Relaxed structures: Ta2Nb2VN5

Hydrostatic pressure was applied to Ta2Nb2VN5. The atoms and the lattice relaxed at each pressure.

Ta2Nb2VN5 (Imm2), at 2 GPa, relaxed in PBEsol (VASP):
{"group": "Imm2", "cell": {"a": 3.043, "b": 4.299, "c": 15.456}, "sites": [["N", "2a", 0, 0, 0.0052], ["N", "2a", 0, 0, 0.2007], ["N", "2a", 0, 0, 0.3876], ["N", "2a", 0, 0, 0.6026], ["N", "2a", 0, 0, 0.808], ["Nb", "2b", 0, 0.5, 0.2086], ["Nb", "2b", 0, 0.5, 0.9941], ["Ta", "2b", 0, 0.5, 0.4041], ["Ta", "2b", 0, 0.5, 0.6033], ["V", "2b", 0, 0.5, 0.786]]}

Ta2Nb2VN5 (Imm2), at 4 GPa, relaxed in PBEsol (VASP):
{"group": "Imm2", "cell": {"a": 3.037, "b": 4.292, "c": 15.423}, "sites": [["N", "2a", 0, 0, 0.0052], ["N", "2a", 0, 0, 0.2008], ["N", "2a", 0, 0, 0.3874], ["N", "2a", 0, 0, 0.6024], ["N", "2a", 0, 0, 0.8079], ["Nb", "2b", 0, 0.5, 0.2084], ["Nb", "2b", 0, 0.5, 0.9939], ["Ta", "2b", 0, 0.5, 0.4042], ["Ta", "2b", 0, 0.5, 0.6034], ["V", "2b", 0, 0.5, 0.7862]]}

Ta2Nb2VN5 (Imm2), at 6 GPa, relaxed in PBEsol (VASP):
{"group": "Imm2", "cell": {"a": 3.03, "b": 4.285, "c": 15.399}, "sites": [["N", "2a", 0, 0, 0.0054], ["N", "2a", 0, 0, 0.201], ["N", "2a", 0, 0, 0.3873], ["N", "2a", 0, 0, 0.6022], ["N", "2a", 0, 0, 0.8078], ["Nb", "2b", 0, 0.5, 0.2082], ["Nb", "2b", 0, 0.5, 0.9938], ["Ta", "2b", 0, 0.5, 0.4042], ["Ta", "2b", 0, 0.5, 0.6036], ["V", "2b", 0, 0.5, 0.7864]]}
